Relaxed structures: Hf2SnS4Se2

Hydrostatic pressure was applied to Hf2SnS4Se2. The atoms and the lattice relaxed at each pressure.

Hf2SnS4Se2 (P3m1), relaxed in HSE06+D3 (VASP):
{"group": "P3m1", "cell": {"a": 3.674, "c": 18.484}, "sites": [["Hf", "1a", 0, 0, 0.3343], ["Hf", "1a", 0, 0, 0.6714], ["S", "1b", "1/3", "2/3", 0.4104], ["S", "1b", "1/3", "2/3", 0.7463], ["S", "1c", "2/3", "1/3", 0.2581], ["S", "1c", "2/3", "1/3", 0.9172], ["Se", "1b", "1/3", "2/3", 0.0821], ["Se", "1c", "2/3", "1/3", 0.5847], ["Sn", "1a", 0, 0, 0.9955]]}

Hf2SnS4Se2 (P3m1), at 0.5 GPa, relaxed in HSE06+D3 (VASP):
{"group": "P3m1", "cell": {"a": 3.665, "c": 18.144}, "sites": [["Hf", "1a", 0, 0, 0.3343], ["Hf", "1a", 0, 0, 0.6714], ["S", "1b", "1/3", "2/3", 0.4119], ["S", "1b", "1/3", "2/3", 0.7477], ["S", "1c", "2/3", "1/3", 0.2565], ["S", "1c", "2/3", "1/3", 0.9157], ["Se", "1b", "1/3", "2/3", 0.0838], ["Se", "1c", "2/3", "1/3", 0.5829], ["Sn", "1a", 0, 0, 0.9956]]}

Hf2SnS4Se2 (P3m1), at 0.5 GPa, relaxed in rev-vdW-DF2 (VASP):
{"group": "P3m1", "cell": {"a": 3.675, "c": 17.711}, "sites": [["Hf", "1a", 0, 0, 0.335], ["Hf", "1a", 0, 0, 0.6713], ["S", "1b", "1/3", "2/3", 0.4152], ["S", "1b", "1/3", "2/3", 0.7501], ["S", "1c", "2/3", "1/3", 0.2545], ["S", "1c", "2/3", "1/3", 0.911], ["Se", "1b", "1/3", "2/3", 0.0883], ["Se", "1c", "2/3", "1/3", 0.5794], ["Sn", "1a", 0, 0, 0.9952]]}

Hf2SnS4Se2 (P3m1), at 0.5 GPa, relaxed in r2SCAN+D3(BJ) (VASP):
{"group": "P3m1", "cell": {"a": 3.672, "c": 17.812}, "sites": [["Hf", "1a", 0, 0, 0.3347], ["Hf", "1a", 0, 0, 0.6714], ["S", "1b", "1/3", "2/3", 0.4136], ["S", "1b", "1/3", "2/3", 0.749], ["S", "1c", "2/3", "1/3", 0.2555], ["S", "1c", "2/3", "1/3", 0.9133], ["Se", "1b", "1/3", "2/3", 0.086], ["Se", "1c", "2/3", "1/3", 0.5813], ["Sn", "1a", 0, 0, 0.9954]]}

Hf2SnS4Se2 (P3m1), at 1 GPa, relaxed in HSE06+D3 (VASP):
{"group": "P3m1", "cell": {"a": 3.657, "c": 17.894}, "sites": [["Hf", "1a", 0, 0, 0.3343], ["Hf", "1a", 0, 0, 0.6715], ["S", "1b", "1/3", "2/3", 0.4131], ["S", "1b", "1/3", "2/3", 0.749], ["S", "1c", "2/3", "1/3", 0.2554], ["S", "1c", "2/3", "1/3", 0.9145], ["Se", "1b", "1/3", "2/3", 0.085], ["Se", "1c", "2/3", "1/3", 0.5817], ["Sn", "1a", 0, 0, 0.9955]]}

Hf2SnS4Se2 (P3m1), at 1 GPa, relaxed in rev-vdW-DF2 (VASP):
{"group": "P3m1", "cell": {"a": 3.667, "c": 17.548}, "sites": [["Hf", "1a", 0, 0, 0.335], ["Hf", "1a", 0, 0, 0.6714], ["S", "1b", "1/3", "2/3", 0.4161], ["S", "1b", "1/3", "2/3", 0.7511], ["S", "1c", "2/3", "1/3", 0.2536], ["S", "1c", "2/3", "1/3", 0.9101], ["Se", "1b", "1/3", "2/3", 0.089], ["Se", "1c", "2/3", "1/3", 0.5786], ["Sn", "1a", 0, 0, 0.9951]]}

Hf2SnS4Se2 (P3m1), at 1 GPa, relaxed in r2SCAN+D3(BJ) (VASP):
{"group": "P3m1", "cell": {"a": 3.664, "c": 17.639}, "sites": [["Hf", "1a", 0, 0, 0.3347], ["Hf", "1a", 0, 0, 0.6715], ["S", "1b", "1/3", "2/3", 0.4144], ["S", "1b", "1/3", "2/3", 0.7499], ["S", "1c", "2/3", "1/3", 0.2546], ["S", "1c", "2/3", "1/3", 0.9124], ["Se", "1b", "1/3", "2/3", 0.0868], ["Se", "1c", "2/3", "1/3", 0.5805], ["Sn", "1a", 0, 0, 0.9953]]}

Hf2SnS4Se2 (P3m1), at 2 GPa, relaxed in HSE06+D3 (VASP):
{"group": "P3m1", "cell": {"a": 3.641, "c": 17.52}, "sites": [["Hf", "1a", 0, 0, 0.3343], ["Hf", "1a", 0, 0, 0.6715], ["S", "1b", "1/3", "2/3", 0.4149], ["S", "1b", "1/3", "2/3", 0.7509], ["S", "1c", "2/3", "1/3", 0.2535], ["S", "1c", "2/3", "1/3", 0.9127], ["Se", "1b", "1/3", "2/3", 0.0869], ["Se", "1c", "2/3", "1/3", 0.5798], ["Sn", "1a", 0, 0, 0.9955]]}

Hf2SnS4Se2 (P3m1), at 2 GPa, relaxed in rev-vdW-DF2 (VASP):
{"group": "P3m1", "cell": {"a": 3.651, "c": 17.287}, "sites": [["Hf", "1a", 0, 0, 0.3348], ["Hf", "1a", 0, 0, 0.6716], ["S", "1b", "1/3", "2/3", 0.4173], ["S", "1b", "1/3", "2/3", 0.7527], ["S", "1c", "2/3", "1/3", 0.252], ["S", "1c", "2/3", "1/3", 0.9088], ["Se", "1b", "1/3", "2/3", 0.0904], ["Se", "1c", "2/3", "1/3", 0.5773], ["Sn", "1a", 0, 0, 0.9951]]}

Hf2SnS4Se2 (P3m1), at 2 GPa, relaxed in r2SCAN+D3(BJ) (VASP):
{"group": "P3m1", "cell": {"a": 3.65, "c": 17.365}, "sites": [["Hf", "1a", 0, 0, 0.3346], ["Hf", "1a", 0, 0, 0.6716], ["S", "1b", "1/3", "2/3", 0.4157], ["S", "1b", "1/3", "2/3", 0.7514], ["S", "1c", "2/3", "1/3", 0.2532], ["S", "1c", "2/3", "1/3", 0.9111], ["Se", "1b", "1/3", "2/3", 0.0882], ["Se", "1c", "2/3", "1/3", 0.5791], ["Sn", "1a", 0, 0, 0.9952]]}

Hf2SnS4Se2 (P3m1), at 2 GPa, relaxed in r2SCAN+rVV10 (VASP):
{"group": "P3m1", "cell": {"a": 3.653, "c": 17.398}, "sites": [["Hf", "1a", 0, 0, 0.3346], ["Hf", "1a", 0, 0, 0.6715], ["S", "1b", "1/3", "2/3", 0.4158], ["S", "1b", "1/3", "2/3", 0.7514], ["S", "1c", "2/3", "1/3", 0.2532], ["S", "1c", "2/3", "1/3", 0.9111], ["Se", "1b", "1/3", "2/3", 0.0881], ["Se", "1c", "2/3", "1/3", 0.5791], ["Sn", "1a", 0, 0, 0.9953]]}
